Crystal record: Ba2CoP2O8 (C2/m)

This crystal was modelled from Ba2CuP2O8 (C2/m) by replacing Cu by Co.

How was it computed?
We optimised the atoms and lattice with plane-wave HSE06 in our DFT code, keeping the symmetry. For comparison we relaxed it with r2SCAN (our DFT code) and the machine-learned potential SevenNet-0.

Computing times, on virtual CPUs of a shared AMD EPYC server
Method | k-points | One run
HSE06 (our DFT code) | 5×5×4 | 2.3 min on 6 CPUs
r2SCAN (our DFT code) | 5×5×4 | 2.8 min on 1 CPU
r2SCAN+rVV10 (our DFT code) | 5×5×4 | 1.7 min on 1 CPU
HISS (our DFT code) | 3×3×2 | 3 min on 1 CPU
SevenNet-0 | n/a | under 1 s on 1 CPU
PBEsol+DMFT (w2dynamics) | 8×8×6 | not given
One run is the wall time to compute the 13-atom cell from scratch, at fixed geometry with those k-points, plus any analysis of its bands, orbitals and charges, which differs between methods. DMFT's k-points and times are for primitive cells, which can have fewer atoms, and one run covers its bands and all the iterations of its loop.

The formation energy's elemental references include orthorhombic P. Bulk Ba2CoP2O8 was computed with parallel spins. At its relaxed geometry under PBEsol, the lower of two antiparallel starts ends about 20 meV per magnetic atom lower, so the moment, gap and stability given are not the ground state's.

What does the calculation predict?
Property | HSE06 | r2SCAN | SevenNet-0
Band gap (eV) | 4.10 | 1.72 | n/a
Formation energy (eV/atom) | −2.716 | −2.723 | n/a
Spin moment per atom (μB) | 0.23 | 0.23 | n/a
Volume per atom (Å³) | 16.28 | 16.19 | 16.86
Bulk modulus (GPa) | n/a | n/a | 52

Local-orbital LDA in the program SIESTA disagrees on the band gap, giving 0.00 eV. PBEsol in our DFT code disagrees on the band gap, giving 0.27 eV. Dynamical mean-field theory (PBEsol+DMFT in w2dynamics; U = 8.1 eV and J = 0.88 eV on Co d; a static U of 8 eV on O p and 2 eV on P p) describes the paramagnet at 600 K. Such results depend on U and J, and a gap is typically 0.6 eV off. The paramagnet is an insulator, whose states are 74% Co d just below the gap and 93% just above. It has a gap of about 5.2 eV and unscreened d moments of up to 2.9 μB.

What is known of its stability?
At 0 K, PBEsol in our DFT code finds it unstable against strain.

Where are the atoms?
data_Ba2CoP2O8
_symmetry_space_group_name_H-M 'C2/m'
_symmetry_Int_Tables_number 12
_cell_length_a 12.185
_cell_length_b 5.206
_cell_length_c 6.918
_cell_angle_alpha 90
_cell_angle_beta 105.28
_cell_angle_gamma 90
loop_
_atom_site_label
_atom_site_fract_x
_atom_site_fract_y
_atom_site_fract_z
O1 0.2438 0 0.6546
O2 0.5476 0 0.3231
O3 0.1245 0.2595 0.0663
P1 0.6357 0 0.2036
Co1 0 0 0
Ba1 0.3263 0 0.2871